Relaxed structures: MgCdSTe

In MgCdSTe, every Mg atom was replaced by Hg or Pb. Each began in the structure of MgCdSTe, and the atoms and the lattice relaxed within its symmetry.

MgCdSTe (R3m), relaxed in r2SCAN (VASP):
{"group": "R3m", "cell": {"a": 4.314, "c": 21.423}, "sites": [["Cd", "3a", 0, 0, 0.9899], ["Mg", "3a", 0, 0, 0.5101], ["S", "3a", 0, 0, 0.8707], ["Te", "3a", 0, 0, 0.3793]]}

MgCdSTe (R3m), relaxed in LDA (ABINIT):
{"group": "R3m", "cell": {"a": 4.257, "c": 20.919}, "sites": [["Cd", "3a", 0, 0, 0.0101], ["Mg", "3a", 0, 0, 0.4891], ["S", "3a", 0, 0, 0.1294], ["Te", "3a", 0, 0, 0.6214]]}

MgCdSTe (R3m), relaxed in revTPSS (VASP):
{"group": "R3m", "cell": {"a": 4.319, "c": 21.453}, "sites": [["Cd", "3a", 0, 0, 0.01], ["Mg", "3a", 0, 0, 0.4896], ["S", "3a", 0, 0, 0.1294], ["Te", "3a", 0, 0, 0.621]]}

HgCdSTe (R3m), relaxed in r2SCAN (VASP):
{"group": "R3m", "cell": {"a": 4.423, "c": 21.631}, "sites": [["Cd", "3a", 0, 0, 0.0083], ["Hg", "3a", 0, 0, 0.493], ["S", "3a", 0, 0, 0.1252], ["Te", "3a", 0, 0, 0.6235]]}

HgCdSTe (R3m), relaxed in revTPSS (VASP):
{"group": "R3m", "cell": {"a": 4.432, "c": 21.672}, "sites": [["Cd", "3a", 0, 0, 0.008], ["Hg", "3a", 0, 0, 0.4933], ["S", "3a", 0, 0, 0.1252], ["Te", "3a", 0, 0, 0.6235]]}

PbCdSTe (R3m), relaxed in r2SCAN (VASP):
{"group": "R3m", "cell": {"a": 4.86, "c": 19.273}, "sites": [["Cd", "3a", 0, 0, 0.9942], ["Pb", "3a", 0, 0, 0.5268], ["S", "3a", 0, 0, 0.8611], ["Te", "3a", 0, 0, 0.368]]}
